Relaxed structures: MnCr2TeO8

Films of MnCr2TeO8 were cut with (010) or (100) faces. Each has the bulk's composition, and bare surfaces. Indices refer to the conventional cell of the ordered crystal (Cmmm). The in-plane lattice was held at the bulk's, and all atoms relaxed.

MnCr2TeO8 (Cmmm), spin-polarized, not the ground state, relaxed in r2SCAN+rVV10:
{"group": "Cmmm", "cell": {"a": 6.282, "b": 6.429, "c": 5.987}, "sites": [["Cr", "4l", 0, 0.5, 0.2417], ["Mn", "2a", 0, 0, 0], ["O", "4g", 0.2001, 0.5, 0], ["O", "4h", 0.1977, 0.5, 0.5], ["O", "8n", 0, 0.1924, 0.2512], ["Te", "2d", 0, 0, 0.5]]}

The (010) surface of MnCr2TeO8 (Cmmm), 9.6 Å film, spin-polarized, not the ground state, relaxed in r2SCAN:
36
Lattice="5.9934 0 0 0 6.2988 0 0 0 21.8726" pbc="T T F"
O 1.476 3.149 6.474
O 4.517 3.149 6.474
O 0 1.223 7.598
O 2.997 1.21 7.605
Mn 0 3.149 7.646
Te 2.997 3.149 7.63
O 0 5.075 7.598
O 2.997 5.088 7.605
Cr 1.448 0 7.801
Cr 4.545 0 7.801
O 1.514 3.149 8.943
O 4.479 3.149 8.943
O 1.529 0 9.688
O 4.465 0 9.688
Mn 0 0 10.936
Te 2.997 0 10.936
O 0 1.883 10.936
O 2.997 1.895 10.936
Cr 1.449 3.149 10.936
Cr 4.545 3.149 10.936
O 0 4.416 10.936
O 2.997 4.403 10.936
O 1.529 0 12.185
O 4.465 0 12.185
O 1.514 3.149 12.929
O 4.479 3.149 12.929
Cr 1.448 0 14.072
Cr 4.545 0 14.072
Mn 0 3.149 14.227
Te 2.997 3.149 14.243
O 0 1.223 14.274
O 2.997 1.21 14.268
O 0 5.075 14.274
O 2.997 5.088 14.268
O 1.476 3.149 15.399
O 4.517 3.149 15.399

The (010) surface of MnCr2TeO8 (Cmmm), 9.6 Å film, spin-polarized, not the ground state, relaxed in PBEsol:
36
Lattice="5.9731 0 0 0 6.3275 0 0 0 21.8726" pbc="T T F"
O 1.432 3.164 6.5
O 4.541 3.164 6.5
O 0 1.206 7.592
O 0 5.122 7.592
O 2.987 1.167 7.652
Mn 0 3.164 7.678
Te 2.987 3.164 7.659
O 2.987 5.16 7.652
Cr 1.427 0 7.827
Cr 4.546 0 7.827
O 1.444 3.164 8.983
O 4.529 3.164 8.983
O 1.394 0 9.667
O 4.579 0 9.667
Mn 0 0 10.936
Te 2.987 0 10.936
O 0 1.916 10.936
O 2.987 1.995 10.936
Cr 1.435 3.164 10.936
Cr 4.538 3.164 10.936
O 2.987 4.332 10.936
O 0 4.411 10.936
O 1.394 0 12.206
O 4.579 0 12.206
O 1.444 3.164 12.89
O 4.529 3.164 12.89
Cr 1.427 0 14.046
Cr 4.546 0 14.046
O 2.987 1.167 14.221
Mn 0 3.164 14.195
Te 2.987 3.164 14.213
O 2.987 5.16 14.221
O 0 1.206 14.28
O 0 5.122 14.28
O 1.432 3.164 15.373
O 4.541 3.164 15.373

The (010) surface of MnCr2TeO8 (Cmmm), 9.6 Å film, spin-polarized, not the ground state, relaxed in r2SCAN+rVV10:
36
Lattice="5.9879 0 0 0 6.2831 0 0 0 21.8726" pbc="T T F"
O 1.474 3.142 6.484
O 4.514 3.142 6.484
O 0 1.222 7.61
O 2.994 1.207 7.617
Te 2.994 3.142 7.64
O 0 5.061 7.61
O 2.994 5.076 7.617
Mn 0 3.142 7.656
Cr 1.447 0 7.807
Cr 4.541 0 7.807
O 1.512 3.142 8.951
O 4.476 3.142 8.951
O 1.527 0 9.69
O 4.461 0 9.69
Mn 0 0 10.936
Te 2.994 0 10.936
O 0 1.878 10.936
O 2.994 1.893 10.936
Cr 1.447 3.142 10.936
Cr 4.54 3.142 10.936
O 0 4.405 10.936
O 2.994 4.39 10.936
O 1.527 0 12.183
O 4.461 0 12.183
O 1.512 3.142 12.921
O 4.476 3.142 12.921
Cr 1.447 0 14.066
Cr 4.541 0 14.066
Mn 0 3.142 14.216
Te 2.994 3.142 14.233
O 0 1.222 14.263
O 2.994 1.207 14.256
O 0 5.061 14.263
O 2.994 5.076 14.256
O 1.474 3.142 15.389
O 4.514 3.142 15.389

The (100) surface of MnCr2TeO8 (Cmmm), 9.5 Å film, spin-polarized, not the ground state, relaxed in r2SCAN:
36
Lattice="5.9934 0 0 0 6.452 0 0 0 21.815" pbc="T T F"
O 0 0 6.587
O 2.997 0 6.754
Te 2.997 3.226 7.591
Cr 1.421 0 7.683
Cr 4.572 0 7.683
O 1.366 1.969 7.727
O 4.627 1.969 7.727
O 1.366 4.483 7.727
O 4.627 4.483 7.727
Mn 0 3.226 7.968
O 0 0 9.031
O 2.997 0 9.03
O 2.997 3.226 9.559
O 0 3.226 9.728
Mn 0 0 10.907
Te 2.997 0 10.907
O 1.501 1.247 10.907
O 4.493 1.247 10.907
Cr 1.516 3.226 10.907
Cr 4.478 3.226 10.907
O 1.501 5.205 10.907
O 4.493 5.205 10.907
O 0 3.226 12.087
O 2.997 3.226 12.256
O 0 0 12.784
O 2.997 0 12.785
Mn 0 3.226 13.847
Cr 1.421 0 14.132
Cr 4.572 0 14.132
O 1.366 1.969 14.088
O 4.627 1.969 14.088
O 1.366 4.483 14.088
O 4.627 4.483 14.088
Te 2.997 3.226 14.224
O 2.997 0 15.061
O 0 0 15.228

The (100) surface of MnCr2TeO8 (Cmmm), 9.5 Å film, spin-polarized, not the ground state, relaxed in PBEsol:
36
Lattice="5.9731 0 0 0 6.3846 0 0 0 21.815" pbc="T T F"
O 0 0 6.563
O 2.987 0 6.742
Te 2.987 3.192 7.595
Cr 1.408 0 7.671
Cr 4.565 0 7.671
O 1.353 1.935 7.72
O 4.62 1.935 7.72
O 1.353 4.449 7.72
O 4.62 4.449 7.72
Mn 0 3.192 7.962
O 0 0 9.003
O 2.987 0 8.988
O 2.987 3.192 9.588
O 0 3.192 9.742
Mn 0 0 10.907
Te 2.987 0 10.907
O 1.45 1.245 10.907
O 4.523 1.245 10.907
Cr 1.493 3.192 10.907
Cr 4.48 3.192 10.907
O 1.45 5.139 10.907
O 4.523 5.139 10.907
O 0 3.192 12.073
O 2.987 3.192 12.227
O 0 0 12.812
O 2.987 0 12.827
Mn 0 3.192 13.853
Cr 1.408 0 14.144
Cr 4.565 0 14.144
O 1.353 1.935 14.095
O 4.62 1.935 14.095
O 1.353 4.449 14.095
O 4.62 4.449 14.095
Te 2.987 3.192 14.22
O 2.987 0 15.073
O 0 0 15.252

The (100) surface of MnCr2TeO8 (Cmmm), 9.5 Å film, spin-polarized, not the ground state, relaxed in r2SCAN+rVV10:
36
Lattice="5.9879 0 0 0 6.4271 0 0 0 21.815" pbc="T T F"
O 0 0 6.591
O 2.994 0 6.756
Te 2.994 3.214 7.595
Cr 1.42 0 7.689
Cr 4.568 0 7.689
O 1.366 1.96 7.74
O 4.622 1.96 7.74
O 1.366 4.467 7.74
O 4.622 4.467 7.74
Mn 0 3.214 7.975
O 0 0 9.034
O 2.994 0 9.03
O 2.994 3.214 9.563
O 0 3.214 9.732
Mn 0 0 10.907
Te 2.994 0 10.907
O 1.499 1.244 10.907
O 4.489 1.244 10.907
Cr 1.516 3.214 10.907
Cr 4.472 3.214 10.907
O 1.499 5.183 10.907
O 4.489 5.183 10.907
O 0 3.214 12.083
O 2.994 3.214 12.252
O 0 0 12.781
O 2.994 0 12.784
Mn 0 3.214 13.84
Cr 1.42 0 14.126
Cr 4.568 0 14.126
O 1.366 1.96 14.075
O 4.622 1.96 14.075
O 1.366 4.467 14.075
O 4.622 4.467 14.075
Te 2.994 3.214 14.22
O 2.994 0 15.059
O 0 0 15.224
